Trigonal CdZnAsH from first principles

CdZnAsH was derived from CaZnAsH (R-3m) by replacing Ca by Cd.

Structure relaxed by r2SCAN in the program VASP. Also run on that structure: the hybrid HSE06 (VASP). Relaxed separately: PBEsol (VASP) and the machine-learned potential MACE-MPA-0.

Computing times, on virtual CPUs of a shared Intel Xeon server
Method | k-points | One run
r2SCAN (VASP) | 7×7×7 | not given
r2SCAN (GPAW) | 7×7×7 | 17 min on 8 CPUs
PBEsol (VASP) | 7×7×7 | not given
TASK (GPAW, second run) | 7×7×7 | 38 min on 2 CPUs
r2SCAN-L (VASP) | 7×7×7 | not given
HSE06 (VASP) | 4×4×4 | not given
MACE-MPA-0 | n/a | under 1 s on 1 CPU
One run is the wall time to compute the 8-atom cell from scratch, at fixed geometry with those k-points, plus any analysis of its bands, orbitals and charges, which differs between methods.

A machine-learned potential finds that this structure, once disturbed, distorts and gains at least 54 meV per atom.

The crystal is trigonal (R-3m). Its primitive cell in extended XYZ format, in Å:
8
Lattice="-4.1505 0 0 2.0752 -3.5944 0 2.0752 1.1981 8.911" pbc="T T T"
H 0 0 4.767
H 0 -2.396 4.144
Cd 0 0 0
Cd 2.075 -1.198 4.456
Zn 0 0 6.412
Zn 0 -2.396 2.499
As -2.075 -1.198 1.682
As 2.075 -1.198 7.229

At 0 K, MACE-MPA-0 finds it unstable against strain. In r2SCAN it is unstable against its elements.

Property | Method and value
Band gap (eV) | r2SCAN gives 0.33, HSE06 gives 0.63, PBEsol gives 0.00
Formation energy (eV/atom) | r2SCAN gives 0.030, PBEsol gives 0.109, MACE-MPA-0 gives 0.046
Volume per atom (Å³) | r2SCAN gives 16.62, PBEsol gives 16.18, MACE-MPA-0 gives 17.33
Harmonic-mean electron mass (m_e) | r2SCAN gives 0.210
Harmonic-mean hole mass (m_e) | r2SCAN gives 1.18

In r2SCAN the conduction edge is mainly Cd s and Zn s.